Relaxed structures: BaTiO2S

Hydrostatic pressure was applied to BaTiO2S. The atoms and the lattice relaxed at each pressure.

BaTiO2S (P4/mmm), at 2.5 GPa, relaxed in PBEsol (GPAW):
{"group": "P4/mmm", "cell": {"a": 4.063, "c": 4.717}, "sites": [["Ba", "1d", 0.5, 0.5, 0.5], ["O", "2f", 0, 0.5, 0], ["S", "1b", 0, 0, 0.5], ["Ti", "1a", 0, 0, 0]]}

BaTiO2S (P4/mmm), at 5 GPa, relaxed in PBEsol (GPAW):
{"group": "P4/mmm", "cell": {"a": 4.044, "c": 4.678}, "sites": [["Ba", "1d", 0.5, 0.5, 0.5], ["O", "2f", 0, 0.5, 0], ["S", "1b", 0, 0, 0.5], ["Ti", "1a", 0, 0, 0]]}

BaTiO2S (P4/mmm), at 7.5 GPa, relaxed in PBEsol (GPAW):
{"group": "P4/mmm", "cell": {"a": 4.025, "c": 4.643}, "sites": [["Ba", "1d", 0.5, 0.5, 0.5], ["O", "2f", 0, 0.5, 0], ["S", "1b", 0, 0, 0.5], ["Ti", "1a", 0, 0, 0]]}
